Relaxed structures: HfSeTe

In HfSeTe, one Se atom in 8 (site 2 of 4) was replaced by P or Sb. All runs used one cell of 24 atoms, in which the atoms and the lattice relaxed.

HfSeTe (Pm), relaxed in r2SCAN+D3(BJ):
{"group": "Pm", "cell": {"a": 6.679, "b": 3.861, "c": 13.219, "beta": 90.37}, "sites": [["Hf", "1a", 0.4805, 0, 0.498], ["Hf", "1a", 0.5104, 0, 0.0001], ["Hf", "1b", 0.0281, 0.5, 0.0017], ["Hf", "1b", 0.9811, 0.5, 0.5002], ["Se", "1a", 0.1519, 0, 0.6126], ["Se", "1a", 0.1839, 0, 0.1154], ["Se", "1a", 0.8135, 0, 0.3874], ["Se", "1b", 0.3529, 0.5, 0.886], ["Te", "1a", 0.8493, 0, 0.8662], ["Te", "1b", 0.3121, 0.5, 0.361], ["Te", "1b", 0.6469, 0.5, 0.6355], ["Te", "1b", 0.6893, 0.5, 0.1359]]}

HfSeTe (Pm), relaxed in rVV10:
{"group": "Pm", "cell": {"a": 6.753, "b": 3.894, "c": 13.186, "beta": 90.14}, "sites": [["Hf", "1a", 0.4813, 0, 0.4978], ["Hf", "1a", 0.5098, 0, 0.9999], ["Hf", "1b", 0.0283, 0.5, 0.002], ["Hf", "1b", 0.9816, 0.5, 0.5004], ["Se", "1a", 0.151, 0, 0.6156], ["Se", "1a", 0.1835, 0, 0.1186], ["Se", "1a", 0.8142, 0, 0.3844], ["Se", "1b", 0.3537, 0.5, 0.883], ["Te", "1a", 0.8507, 0, 0.8635], ["Te", "1b", 0.3119, 0.5, 0.358], ["Te", "1b", 0.645, 0.5, 0.6381], ["Te", "1b", 0.689, 0.5, 0.1387]]}

P substituting for Se (site 2 of 4) in HfSeTe (Pm), 1 in 8, relaxed in r2SCAN+D3(BJ):
24
Lattice="-6.6681 3.8318 -0.0293 6.6681 3.8318 0.0293 -0.0564 -3.8318 -13.0842" pbc="T T T"
Hf -3.369 0 -13.07
Hf 3.238 0 -13.068
Hf -0.276 -1.856 -13.008
Hf -0.276 1.856 -13.008
P -1.28 0 -11.638
Se 5.38 0 -11.506
Te 2.028 -1.913 -11.273
Te 2.028 1.913 -11.273
Te -2.118 1.907 -8.408
Te 4.55 1.925 -8.379
Se 1.209 0 -8.044
Se 1.21 3.832 -8.039
Hf -3.245 0 -6.582
Hf -6.585 1.916 -6.578
Hf -3.245 3.832 -6.595
Hf 0.083 1.916 -6.549
Se -1.046 0 -5.055
Se -1.048 3.832 -5.061
Te -4.351 1.921 -4.769
Te 2.317 1.911 -4.739
Te 1.021 3.832 -1.765
Te -5.657 3.832 -1.742
Se -2.347 1.899 -1.544
Se -2.347 5.765 -1.544

P substituting for Se (site 2 of 4) in HfSeTe (Pm), 1 in 8, relaxed in rVV10:
24
Lattice="-6.74 3.8775 -0.0262 6.74 3.8775 0.0262 -0.0508 -3.8775 -13.0885" pbc="T T T"
Hf -3.394 0 -13.075
Hf -0.274 -1.871 -13.007
Hf -0.274 1.871 -13.007
P -1.29 0 -11.622
Se 5.446 0 -11.484
Te 2.057 -1.936 -11.252
Te 2.057 1.936 -11.252
Te -2.136 1.928 -8.439
Te 4.604 1.949 -8.413
Se 1.223 0 -8.075
Se 1.224 3.877 -8.07
Hf -3.276 0 -6.581
Hf -6.655 1.939 -6.574
Hf -3.278 3.877 -6.597
Hf 0.085 1.939 -6.548
Se -1.052 0 -5.02
Se -1.055 3.877 -5.026
Te -4.392 1.946 -4.739
Te 2.348 1.932 -4.713
Te -5.723 3.877 -1.765
Te 1.027 3.877 -1.794
Se -2.373 1.921 -1.579
Se -2.373 5.834 -1.579
Hf 3.333 3.877 0.009

Sb substituting for Se (site 2 of 4) in HfSeTe (Pm), 1 in 8, relaxed in r2SCAN+D3(BJ):
24
Lattice="-6.6658 3.8541 0.0066 6.6658 3.8541 -0.0066 0.0128 -3.8541 -13.2114" pbc="T T T"
Se 5.481 0 -11.702
Te 2.132 -1.921 -11.44
Sb -1.154 0 -11.367
Te 2.132 1.921 -11.44
Te -2.119 1.924 -8.437
Te 4.547 1.93 -8.444
Se 1.212 0 -8.106
Se 1.21 3.854 -8.104
Hf -3.229 0 -6.626
Hf -6.57 1.924 -6.598
Hf 0.096 1.93 -6.605
Hf -3.243 3.854 -6.618
Se -1.024 0 -5.115
Se -1.022 3.854 -5.115
Te -4.327 1.927 -4.801
Te 2.339 1.927 -4.808
Te -5.638 3.854 -1.798
Te 1.02 3.854 -1.794
Se -2.33 1.927 -1.544
Se -2.33 5.782 -1.544
Hf -0.16 1.909 -0.013
Hf -3.362 3.854 -0.04
Hf 3.299 3.854 -0.032
Hf -0.16 5.799 -0.013

Sb substituting for Se (site 2 of 4) in HfSeTe (Pm), 1 in 8, relaxed in rVV10:
24
Lattice="-6.738 3.8973 0.0151 6.738 3.8973 -0.0151 0.0297 -3.8973 -13.2286" pbc="T T T"
Se 5.56 0 -11.698
Te 2.172 -1.945 -11.434
Sb -1.144 0 -11.354
Te 2.172 1.945 -11.434
Te -2.133 1.948 -8.469
Te 4.605 1.95 -8.484
Se 1.232 0 -8.143
Se 1.229 3.897 -8.141
Hf -3.255 0 -6.627
Hf -6.634 1.944 -6.592
Hf 0.104 1.954 -6.607
Hf -3.275 3.897 -6.616
Se -1.025 0 -5.084
Se -1.022 3.897 -5.082
Te -4.36 1.948 -4.769
Te 2.378 1.949 -4.784
Te -5.702 3.897 -1.825
Te 1.027 3.897 -1.829
Se -2.358 1.947 -1.58
Se -2.358 5.847 -1.58
Hf -0.164 1.929 -0.019
Hf -3.396 3.897 -0.045
Hf 3.334 3.897 -0.041
Hf -0.164 5.865 -0.019
